Relaxed structures: Ga2PAs

One point defect at a time was put into Ga2PAs: As-on-P antisite; As vacancy. The perfect cell has 28 atoms. Its lattice was held, and the atoms relaxed.

A neutral As-on-P antisite in Ga2PAs (R3m), 28-atom cell, relaxed in PBE (VASP):
{"group": "R3", "cell": {"a": 10.522, "c": 19.757}, "sites": [["As", "3a", 0, 0, 0.0624], ["As", "3a", 0, 0, 0.9381], ["As", "9b", 0.0481, 0.2378, 0.6088], ["As", "9b", 0.1434, 0.7147, 0.9412], ["Ga", "3a", 0, 0, 0.4354], ["Ga", "3a", 0, 0, 0.5617], ["Ga", "9b", 0.0484, 0.2399, 0.2289], ["Ga", "9b", 0.0496, 0.2467, 0.1033], ["Ga", "9b", 0.1413, 0.7131, 0.4356], ["Ga", "9b", 0.142, 0.7146, 0.5614], ["P", "9b", 0.0458, 0.2359, 0.7279], ["P", "9b", 0.1433, 0.7129, 0.0603]]}

A neutral As vacancy in Ga2PAs (R3m), 28-atom cell, spin-polarized, relaxed in PBE (VASP):
{"group": "R3", "cell": {"a": 10.522, "c": 19.757}, "sites": [["As", "9b", 0.0569, 0.2483, 0.4653], ["As", "9b", 0.1412, 0.7231, 0.8011], ["Ga", "3a", 0, 0, 0.2934], ["Ga", "3a", 0, 0, 0.4195], ["Ga", "9b", 0.0457, 0.224, 0.9589], ["Ga", "9b", 0.0535, 0.2392, 0.0867], ["Ga", "9b", 0.1464, 0.713, 0.2911], ["Ga", "9b", 0.1692, 0.705, 0.4203], ["P", "3a", 0, 0, 0.9023], ["P", "9b", 0.0486, 0.2426, 0.5845], ["P", "9b", 0.1419, 0.716, 0.9207]]}
